Relaxed structures: Ca4Ni

In Ca4Ni, every Ni atom was replaced by Co, Pd or Pt. Each began in the structure of Ca4Ni, and the atoms and the lattice relaxed within its symmetry.

Ca4Ni (Pm-3m), relaxed in LAK (VASP):
{"group": "Pm-3m", "cell": {"a": 5.64}, "sites": [["Ca", "1a", 0, 0, 0], ["Ca", "3c", 0, 0.5, 0.5], ["Ni", "1b", 0.5, 0.5, 0.5]]}

Ca4Ni (Pm-3m), relaxed in SCAN+rVV10 (VASP):
{"group": "Pm-3m", "cell": {"a": 5.553}, "sites": [["Ca", "1a", 0, 0, 0], ["Ca", "3c", 0, 0.5, 0.5], ["Ni", "1b", 0.5, 0.5, 0.5]]}

Ca4Ni (Pm-3m), relaxed in HISS (our DFT code):
{"group": "Pm-3m", "cell": {"a": 5.641}, "sites": [["Ca", "1a", 0, 0, 0], ["Ca", "3c", 0, 0.5, 0.5], ["Ni", "1b", 0.5, 0.5, 0.5]]}

Ca4Co (Pm-3m), relaxed in PBEsol (our DFT code):
{"group": "Pm-3m", "cell": {"a": 5.443}, "sites": [["Ca", "1a", 0, 0, 0], ["Ca", "3c", 0, 0.5, 0.5], ["Co", "1b", 0.5, 0.5, 0.5]]}

Ca4Co (Pm-3m), relaxed in LDA (VASP):
{"group": "Pm-3m", "cell": {"a": 5.336}, "sites": [["Ca", "1a", 0, 0, 0], ["Ca", "3c", 0, 0.5, 0.5], ["Co", "1b", 0.5, 0.5, 0.5]]}

Ca4Co (Pm-3m), relaxed in LAK (VASP):
{"group": "Pm-3m", "cell": {"a": 5.601}, "sites": [["Ca", "1a", 0, 0, 0], ["Ca", "3c", 0, 0.5, 0.5], ["Co", "1b", 0.5, 0.5, 0.5]]}

Ca4Co (Pm-3m), relaxed in SCAN+rVV10 (VASP):
{"group": "Pm-3m", "cell": {"a": 5.518}, "sites": [["Ca", "1a", 0, 0, 0], ["Ca", "3c", 0, 0.5, 0.5], ["Co", "1b", 0.5, 0.5, 0.5]]}

Ca4Co (Pm-3m), relaxed in HISS (our DFT code):
{"group": "Pm-3m", "cell": {"a": 5.551}, "sites": [["Ca", "1a", 0, 0, 0], ["Ca", "3c", 0, 0.5, 0.5], ["Co", "1b", 0.5, 0.5, 0.5]]}

Ca4Co (Pm-3m), relaxed in HSE06 (our DFT code):
{"group": "Pm-3m", "cell": {"a": 5.541}, "sites": [["Ca", "1a", 0, 0, 0], ["Ca", "3c", 0, 0.5, 0.5], ["Co", "1b", 0.5, 0.5, 0.5]]}

Ca4Pd (Pm-3m), relaxed in PBEsol (our DFT code):
{"group": "Pm-3m", "cell": {"a": 5.614}, "sites": [["Ca", "1a", 0, 0, 0], ["Ca", "3c", 0, 0.5, 0.5], ["Pd", "1b", 0.5, 0.5, 0.5]]}

Ca4Pd (Pm-3m), relaxed in LDA (VASP):
{"group": "Pm-3m", "cell": {"a": 5.522}, "sites": [["Ca", "1a", 0, 0, 0], ["Ca", "3c", 0, 0.5, 0.5], ["Pd", "1b", 0.5, 0.5, 0.5]]}

Ca4Pd (Pm-3m), relaxed in LAK (VASP):
{"group": "Pm-3m", "cell": {"a": 5.755}, "sites": [["Ca", "1a", 0, 0, 0], ["Ca", "3c", 0, 0.5, 0.5], ["Pd", "1b", 0.5, 0.5, 0.5]]}

Ca4Pd (Pm-3m), relaxed in SCAN+rVV10 (VASP):
{"group": "Pm-3m", "cell": {"a": 5.667}, "sites": [["Ca", "1a", 0, 0, 0], ["Ca", "3c", 0, 0.5, 0.5], ["Pd", "1b", 0.5, 0.5, 0.5]]}

Ca4Pd (Pm-3m), relaxed in HISS (our DFT code):
{"group": "Pm-3m", "cell": {"a": 5.764}, "sites": [["Ca", "1a", 0, 0, 0], ["Ca", "3c", 0, 0.5, 0.5], ["Pd", "1b", 0.5, 0.5, 0.5]]}

Ca4Pd (Pm-3m), relaxed in HSE06 (our DFT code):
{"group": "Pm-3m", "cell": {"a": 5.734}, "sites": [["Ca", "1a", 0, 0, 0], ["Ca", "3c", 0, 0.5, 0.5], ["Pd", "1b", 0.5, 0.5, 0.5]]}

Ca4Pt (Pm-3m), relaxed in r2SCAN (our DFT code):
{"group": "Pm-3m", "cell": {"a": 5.66}, "sites": [["Ca", "1a", 0, 0, 0], ["Ca", "3c", 0, 0.5, 0.5], ["Pt", "1b", 0.5, 0.5, 0.5]]}

Ca4Pt (Pm-3m), relaxed in PBEsol (our DFT code):
{"group": "Pm-3m", "cell": {"a": 5.591}, "sites": [["Ca", "1a", 0, 0, 0], ["Ca", "3c", 0, 0.5, 0.5], ["Pt", "1b", 0.5, 0.5, 0.5]]}

Ca4Pt (Pm-3m), relaxed in LDA (VASP):
{"group": "Pm-3m", "cell": {"a": 5.511}, "sites": [["Ca", "1a", 0, 0, 0], ["Ca", "3c", 0, 0.5, 0.5], ["Pt", "1b", 0.5, 0.5, 0.5]]}

Ca4Pt (Pm-3m), relaxed in LAK (VASP):
{"group": "Pm-3m", "cell": {"a": 5.714}, "sites": [["Ca", "1a", 0, 0, 0], ["Ca", "3c", 0, 0.5, 0.5], ["Pt", "1b", 0.5, 0.5, 0.5]]}

Ca4Pt (Pm-3m), relaxed in SCAN+rVV10 (VASP):
{"group": "Pm-3m", "cell": {"a": 5.638}, "sites": [["Ca", "1a", 0, 0, 0], ["Ca", "3c", 0, 0.5, 0.5], ["Pt", "1b", 0.5, 0.5, 0.5]]}

Ca4Pt (Pm-3m), relaxed in HISS (our DFT code):
{"group": "Pm-3m", "cell": {"a": 5.719}, "sites": [["Ca", "1a", 0, 0, 0], ["Ca", "3c", 0, 0.5, 0.5], ["Pt", "1b", 0.5, 0.5, 0.5]]}

Ca4Pt (Pm-3m), relaxed in HSE06 (our DFT code):
{"group": "Pm-3m", "cell": {"a": 5.696}, "sites": [["Ca", "1a", 0, 0, 0], ["Ca", "3c", 0, 0.5, 0.5], ["Pt", "1b", 0.5, 0.5, 0.5]]}

Ca4Pt (Pm-3m), held on the lattice of Ca4Ni, relaxed in r2SCAN (our DFT code):
{"group": "Pm-3m", "cell": {"a": 5.579}, "sites": [["Ca", "1a", 0, 0, 0], ["Ca", "3c", 0, 0.5, 0.5], ["Pt", "1b", 0.5, 0.5, 0.5]]}

Ca4Pt (Pm-3m), held on the lattice of Ca4Ni, relaxed in PBEsol (our DFT code):
{"group": "Pm-3m", "cell": {"a": 5.494}, "sites": [["Ca", "1a", 0, 0, 0], ["Ca", "3c", 0, 0.5, 0.5], ["Pt", "1b", 0.5, 0.5, 0.5]]}

Ca4Pt (Pm-3m), held on the lattice of Ca4Ni, relaxed in LDA (VASP):
{"group": "Pm-3m", "cell": {"a": 5.392}, "sites": [["Ca", "1a", 0, 0, 0], ["Ca", "3c", 0, 0.5, 0.5], ["Pt", "1b", 0.5, 0.5, 0.5]]}

Ca4Pt (Pm-3m), held on the lattice of Ca4Ni, relaxed in LAK (VASP):
{"group": "Pm-3m", "cell": {"a": 5.64}, "sites": [["Ca", "1a", 0, 0, 0], ["Ca", "3c", 0, 0.5, 0.5], ["Pt", "1b", 0.5, 0.5, 0.5]]}

Ca4Pt (Pm-3m), held on the lattice of Ca4Ni, relaxed in SCAN+rVV10 (VASP):
{"group": "Pm-3m", "cell": {"a": 5.553}, "sites": [["Ca", "1a", 0, 0, 0], ["Ca", "3c", 0, 0.5, 0.5], ["Pt", "1b", 0.5, 0.5, 0.5]]}

Ca4Pt (Pm-3m), held on the lattice of Ca4Ni, relaxed in HISS (our DFT code):
{"group": "Pm-3m", "cell": {"a": 5.641}, "sites": [["Ca", "1a", 0, 0, 0], ["Ca", "3c", 0, 0.5, 0.5], ["Pt", "1b", 0.5, 0.5, 0.5]]}

Ca4Pt (Pm-3m), held on the lattice of Ca4Ni, relaxed in HSE06 (our DFT code):
{"group": "Pm-3m", "cell": {"a": 5.614}, "sites": [["Ca", "1a", 0, 0, 0], ["Ca", "3c", 0, 0.5, 0.5], ["Pt", "1b", 0.5, 0.5, 0.5]]}
